Relaxed structures: Hg4S3Te

In Hg4S3Te, a fraction x of the Hg atoms was replaced by Cd. Every composition used one cell of 16 atoms with 8 of these sites, and the atoms and the lattice relaxed.

Hg4S3Te (Pmn21), relaxed in HISS (our DFT code):
{"group": "Pmn2_1", "cell": {"a": 8.537, "b": 7.38, "c": 6.977}, "sites": [["Hg", "2a", 0, 0.1928, 0.5329], ["Hg", "2a", 0, 0.8452, 0.9995], ["Hg", "4b", 0.2366, 0.3438, 0.0374], ["S", "2a", 0, 0.1776, 0.9001], ["S", "4b", 0.2473, 0.6655, 0.9029], ["Te", "2a", 0, 0.8364, 0.4005]]}

Hg4S3Te (Pmn21), relaxed in PBEsol+D3(BJ) (SIESTA):
{"group": "Pmn2_1", "cell": {"a": 8.509, "b": 7.377, "c": 6.949}, "sites": [["Hg", "2a", 0, 0.1975, 0.532], ["Hg", "2a", 0, 0.8475, 0.9971], ["Hg", "4b", 0.234, 0.3467, 0.0384], ["S", "2a", 0, 0.1785, 0.8989], ["S", "4b", 0.2459, 0.6664, 0.9033], ["Te", "2a", 0, 0.8369, 0.4022]]}

CdHg3S3Te (Pmn21), relaxed in PBEsol (our DFT code):
{"group": "Pmn2_1", "cell": {"a": 8.493, "b": 7.38, "c": 6.961}, "sites": [["Cd", "2a", 0, 0.1992, 0.5349], ["Hg", "2a", 0, 0.8455, 0.9999], ["Hg", "4b", 0.2369, 0.3444, 0.0367], ["S", "2a", 0, 0.1777, 0.8979], ["S", "4b", 0.2478, 0.6657, 0.9029], ["Te", "2a", 0, 0.841, 0.4018]]}

CdHg3S3Te (Pmn21), relaxed in HISS (our DFT code):
{"group": "Pmn2_1", "cell": {"a": 8.517, "b": 7.387, "c": 6.976}, "sites": [["Cd", "2a", 0, 0.1992, 0.5351], ["Hg", "2a", 0, 0.8438, 0.001], ["Hg", "4b", 0.2372, 0.3432, 0.0363], ["S", "2a", 0, 0.1769, 0.899], ["S", "4b", 0.2476, 0.6649, 0.9023], ["Te", "2a", 0, 0.8401, 0.4013]]}

Cd2Hg2S3Te (Pc), relaxed in PBEsol (our DFT code):
{"group": "Pc", "cell": {"a": 6.949, "b": 7.347, "c": 10.964, "beta": 129.24}, "sites": [["Cd", "2a", 0.0086, 0.1569, 0.5015], ["Cd", "2a", 0.1927, 0.3473, 0.233], ["Hg", "2a", 0.467, 0.1892, 0.0021], ["Hg", "2a", 0.7243, 0.3427, 0.7624], ["S", "2a", 0.0989, 0.1765, 0.0016], ["S", "2a", 0.3433, 0.3345, 0.7481], ["S", "2a", 0.8516, 0.3337, 0.2542], ["Te", "2a", 0.6, 0.1664, 0.4972]]}

Cd2Hg2S3Te (Pc), relaxed in r2SCAN+D4 (our DFT code):
{"group": "Pc", "cell": {"a": 6.992, "b": 7.385, "c": 11.024, "beta": 129.28}, "sites": [["Cd", "2a", 0.01, 0.1564, 0.5018], ["Cd", "2a", 0.1918, 0.3476, 0.2326], ["Hg", "2a", 0.468, 0.1893, 0.0033], ["Hg", "2a", 0.7219, 0.3413, 0.7608], ["S", "2a", 0.0988, 0.1771, 0.0015], ["S", "2a", 0.343, 0.3345, 0.7483], ["S", "2a", 0.8527, 0.3344, 0.255], ["Te", "2a", 0.6002, 0.1657, 0.4966]]}

Cd2Hg2S3Te (Pc), relaxed in HISS (our DFT code):
{"group": "Pc", "cell": {"a": 6.97, "b": 7.378, "c": 10.998, "beta": 129.29}, "sites": [["Cd", "2a", 0.0078, 0.1574, 0.5013], ["Cd", "2a", 0.1935, 0.3469, 0.2333], ["Hg", "2a", 0.4671, 0.1901, 0.0022], ["Hg", "2a", 0.7242, 0.3413, 0.7618], ["S", "2a", 0.099, 0.1765, 0.0012], ["S", "2a", 0.3447, 0.3348, 0.7488], ["S", "2a", 0.8506, 0.3353, 0.2536], ["Te", "2a", 0.5995, 0.1644, 0.4979]]}

Cd2Hg2S3Te (Pc), relaxed in PBEsol+D3(BJ) (SIESTA):
{"group": "Pc", "cell": {"a": 6.924, "b": 7.324, "c": 10.919, "beta": 129.25}, "sites": [["Cd", "2a", 0.2737, 0.3465, 0.7339], ["Cd", "2a", 0.9944, 0.1553, 0.9995], ["Hg", "2a", 0.5326, 0.1945, 0.4983], ["Hg", "2a", 0.8052, 0.3465, 0.2669], ["S", "2a", 0.1492, 0.3356, 0.2448], ["S", "2a", 0.6557, 0.3318, 0.754], ["S", "2a", 0.9046, 0.1764, 0.503], ["Te", "2a", 0.3983, 0.1656, 0.9995]]}

Cd3HgS3Te (Pc), relaxed in PBEsol (our DFT code):
{"group": "Pc", "cell": {"a": 6.93, "b": 7.342, "c": 10.94, "beta": 129.23}, "sites": [["Cd", "2a", 0.0076, 0.1575, 0.5017], ["Cd", "2a", 0.1944, 0.3461, 0.2337], ["Cd", "2a", 0.4658, 0.1965, 0.0019], ["Hg", "2a", 0.7248, 0.3413, 0.7614], ["S", "2a", 0.1014, 0.1761, 0.0018], ["S", "2a", 0.3437, 0.3348, 0.749], ["S", "2a", 0.8507, 0.3337, 0.2536], ["Te", "2a", 0.5981, 0.1611, 0.497]]}

Cd3HgS3Te (Pc), relaxed in HISS (our DFT code):
{"group": "Pc", "cell": {"a": 6.956, "b": 7.377, "c": 10.988, "beta": 129.25}, "sites": [["Cd", "2a", 0.0069, 0.1583, 0.5014], ["Cd", "2a", 0.195, 0.346, 0.2338], ["Cd", "2a", 0.4656, 0.1969, 0.0018], ["Hg", "2a", 0.7252, 0.3403, 0.7611], ["S", "2a", 0.1004, 0.176, 0.0015], ["S", "2a", 0.3449, 0.3351, 0.7491], ["S", "2a", 0.8503, 0.3353, 0.2534], ["Te", "2a", 0.5981, 0.161, 0.4978]]}

Cd4S3Te (Pmn21), relaxed in PBEsol (our DFT code):
{"group": "Pmn2_1", "cell": {"a": 8.471, "b": 7.328, "c": 6.908}, "sites": [["Cd", "2a", 0, 0.1954, 0.5353], ["Cd", "2a", 0, 0.8428, 0.9949], ["Cd", "4b", 0.2346, 0.345, 0.0378], ["S", "2a", 0, 0.1771, 0.9011], ["S", "4b", 0.2477, 0.6653, 0.9032], ["Te", "2a", 0, 0.8369, 0.4004]]}

Cd4S3Te (Pmn21), relaxed in r2SCAN+D4 (our DFT code):
{"group": "Pmn2_1", "cell": {"a": 8.516, "b": 7.371, "c": 6.947}, "sites": [["Cd", "2a", 0, 0.196, 0.5353], ["Cd", "2a", 0, 0.8431, 0.9944], ["Cd", "4b", 0.2347, 0.3448, 0.038], ["S", "2a", 0, 0.1775, 0.9011], ["S", "4b", 0.2476, 0.665, 0.9033], ["Te", "2a", 0, 0.8375, 0.4002]]}

Cd4S3Te (Pmn21), relaxed in HISS (our DFT code):
{"group": "Pmn2_1", "cell": {"a": 8.512, "b": 7.371, "c": 6.942}, "sites": [["Cd", "2a", 0, 0.1955, 0.5354], ["Cd", "2a", 0, 0.8423, 0.9952], ["Cd", "4b", 0.2347, 0.3445, 0.0374], ["S", "2a", 0, 0.1768, 0.9014], ["S", "4b", 0.2478, 0.6647, 0.9031], ["Te", "2a", 0, 0.8374, 0.4006]]}

Cd4S3Te (Pmn21), relaxed in PBEsol+D3(BJ) (SIESTA):
{"group": "Pmn2_1", "cell": {"a": 8.425, "b": 7.284, "c": 6.878}, "sites": [["Cd", "2a", 0, 0.1968, 0.5351], ["Cd", "2a", 0, 0.8442, 0.995], ["Cd", "4b", 0.2339, 0.3458, 0.0383], ["S", "2a", 0, 0.1779, 0.9004], ["S", "4b", 0.2471, 0.6659, 0.903], ["Te", "2a", 0, 0.8367, 0.4006]]}
